Relaxed structures: ZnSe

Films of ZnSe with (100) faces were cut to different thicknesses. Each has the bulk's composition, and bare surfaces. The in-plane lattice was held at the bulk's, and all atoms relaxed.

The (100) surface of ZnSe (Pmmn), 4.0 Å film, relaxed in HSE06 (VASP):
12
Lattice="12.4247 0 0 0 6.0331 0 0 0 14.9952" pbc="T T F"
Se 4.2 2.065 6.29
Se 8.225 2.065 6.29
Se 0 0.887 6.448
Zn 6.212 1.023 7.111
Zn 1.941 2.037 7.271
Zn 10.484 2.037 7.271
Zn 4.271 3.996 7.724
Zn 8.153 3.996 7.724
Zn 0 5.011 7.884
Se 6.212 5.146 8.547
Se 2.013 3.968 8.705
Se 10.412 3.968 8.705

The (100) surface of ZnSe (Pmmn), 4.0 Å film, relaxed in PBEsol (VASP):
12
Lattice="12.2914 0 0 0 5.9784 0 0 0 14.9952" pbc="T T F"
Se 4.151 2.037 6.283
Se 8.141 2.037 6.283
Se 0 0.881 6.439
Zn 6.146 1.01 7.123
Zn 1.914 2.024 7.29
Zn 10.377 2.024 7.29
Zn 4.232 3.954 7.705
Zn 8.06 3.954 7.705
Zn 0 4.968 7.872
Se 6.146 5.098 8.556
Se 1.995 3.941 8.712
Se 10.296 3.941 8.712

The (100) surface of ZnSe (Pmmn), 4.0 Å film, relaxed in r2SCAN (VASP):
12
Lattice="12.3812 0 0 0 5.9564 0 0 0 14.9952" pbc="T T F"
Se 4.18 2.006 6.296
Se 8.202 2.006 6.296
Se 0 0.898 6.431
Zn 6.191 1.001 7.135
Zn 1.93 2.021 7.284
Zn 10.451 2.021 7.284
Zn 4.26 3.936 7.711
Zn 8.121 3.936 7.711
Zn 0 4.956 7.86
Se 6.191 5.058 8.565
Se 2.011 3.951 8.699
Se 10.37 3.951 8.699

The (100) surface of ZnSe (Pmmn), 6.0 Å film, relaxed in HSE06 (VASP):
18
Lattice="12.4247 0 0 0 6.0331 0 0 0 16.9904" pbc="T T F"
Se 0 0.786 6.334
Se 4.287 2.292 6.339
Se 8.138 2.292 6.339
Zn 6.212 0.942 6.849
Zn 1.922 2.115 6.857
Zn 10.502 2.115 6.857
Zn 4.359 3.509 8.495
Zn 8.066 3.509 8.495
Se 1.872 3.958 8.495
Se 10.552 3.958 8.495
Se 6.212 5.191 8.495
Zn 0 5.607 8.495
Zn 6.212 0.942 10.141
Zn 1.922 2.115 10.133
Zn 10.502 2.115 10.133
Se 0 0.786 10.656
Se 4.287 2.292 10.652
Se 8.138 2.292 10.652

The (100) surface of ZnSe (Pmmn), 6.0 Å film, relaxed in PBEsol (VASP):
18
Lattice="12.2914 0 0 0 5.9784 0 0 0 16.9904" pbc="T T F"
Se 0 0.766 6.339
Se 4.238 2.276 6.348
Se 8.053 2.276 6.348
Zn 6.146 0.945 6.898
Zn 1.897 2.082 6.911
Zn 10.394 2.082 6.911
Zn 4.319 3.463 8.495
Zn 7.972 3.463 8.495
Se 1.856 3.947 8.495
Se 10.435 3.947 8.495
Se 6.146 5.128 8.495
Zn 0 5.587 8.495
Zn 6.146 0.945 10.092
Zn 1.897 2.082 10.079
Zn 10.394 2.082 10.079
Se 4.238 2.276 10.643
Se 8.053 2.276 10.643
Se 0 0.766 10.652

The (100) surface of ZnSe (Pmmn), 6.0 Å film, relaxed in r2SCAN (VASP):
18
Lattice="12.3812 0 0 0 5.9564 0 0 0 16.9904" pbc="T T F"
Se 0 0.79 6.338
Se 4.264 2.242 6.346
Se 8.117 2.242 6.346
Zn 6.191 0.925 6.87
Zn 1.914 2.092 6.894
Zn 10.467 2.092 6.894
Zn 4.354 3.444 8.495
Zn 8.027 3.444 8.495
Se 1.884 3.951 8.495
Se 10.497 3.951 8.495
Se 6.191 5.106 8.495
Zn 0 5.56 8.495
Zn 6.191 0.925 10.121
Zn 1.914 2.092 10.096
Zn 10.467 2.092 10.096
Se 4.264 2.242 10.644
Se 8.117 2.242 10.644
Se 0 0.79 10.652

The (100) surface of ZnSe (Pmmn), 8.0 Å film, relaxed in HSE06 (VASP):
24
Lattice="12.4247 0 0 0 6.0331 0 0 0 18.9856" pbc="T T F"
Se 0 0.806 6.288
Se 4.261 2.196 6.292
Se 8.164 2.196 6.292
Zn 6.212 0.936 6.936
Zn 1.918 2.067 6.966
Zn 10.506 2.067 6.966
Zn 4.385 3.502 8.349
Zn 8.04 3.502 8.349
Zn 0 5.526 8.337
Se 6.212 5.161 8.535
Se 1.886 3.931 8.55
Se 10.539 3.931 8.55
Se 4.327 2.102 10.435
Se 8.098 2.102 10.435
Se 0 0.872 10.45
Zn 6.212 0.507 10.649
Zn 1.827 2.531 10.637
Zn 10.597 2.531 10.637
Zn 4.294 3.966 12.02
Zn 8.131 3.966 12.02
Zn 0 5.097 12.049
Se 1.952 3.837 12.693
Se 10.473 3.837 12.693
Se 6.212 5.227 12.698

The (100) surface of ZnSe (Pmmn), 8.0 Å film, relaxed in PBEsol (VASP):
24
Lattice="12.2914 0 0 0 5.9784 0 0 0 18.9856" pbc="T T F"
Se 0 0.796 6.3
Se 4.212 2.187 6.304
Se 8.079 2.187 6.304
Zn 6.146 0.953 6.99
Zn 1.895 2.044 7.02
Zn 10.396 2.044 7.02
Zn 0 5.498 8.348
Zn 4.346 3.463 8.359
Zn 7.945 3.463 8.359
Se 6.146 5.113 8.545
Se 1.87 3.914 8.569
Se 10.421 3.914 8.569
Se 0 0.865 10.44
Se 4.275 2.065 10.416
Se 8.016 2.065 10.416
Zn 6.146 0.48 10.637
Zn 1.799 2.515 10.627
Zn 10.492 2.515 10.627
Zn 4.251 3.934 11.966
Zn 8.041 3.934 11.966
Zn 0 5.025 11.995
Se 1.934 3.791 12.681
Se 10.358 3.791 12.681
Se 6.146 5.182 12.685

The (100) surface of ZnSe (Pmmn), 8.0 Å film, relaxed in r2SCAN (VASP):
24
Lattice="12.3812 0 0 0 5.9564 0 0 0 18.9856" pbc="T T F"
Se 0 0.802 6.285
Se 4.241 2.146 6.298
Se 8.14 2.146 6.298
Zn 6.191 0.91 6.945
Zn 1.912 2.038 6.987
Zn 10.469 2.038 6.987
Zn 0 5.482 8.344
Zn 4.377 3.429 8.359
Zn 8.004 3.429 8.359
Se 1.892 3.912 8.547
Se 10.489 3.912 8.547
Se 6.191 5.075 8.539
Se 0 0.881 10.447
Se 4.299 2.044 10.438
Se 8.083 2.044 10.438
Zn 6.191 0.475 10.642
Zn 1.814 2.528 10.627
Zn 10.567 2.528 10.627
Zn 4.279 3.919 11.999
Zn 8.103 3.919 11.999
Zn 0 5.046 12.04
Se 1.95 3.81 12.687
Se 10.431 3.81 12.687
Se 6.191 5.155 12.701
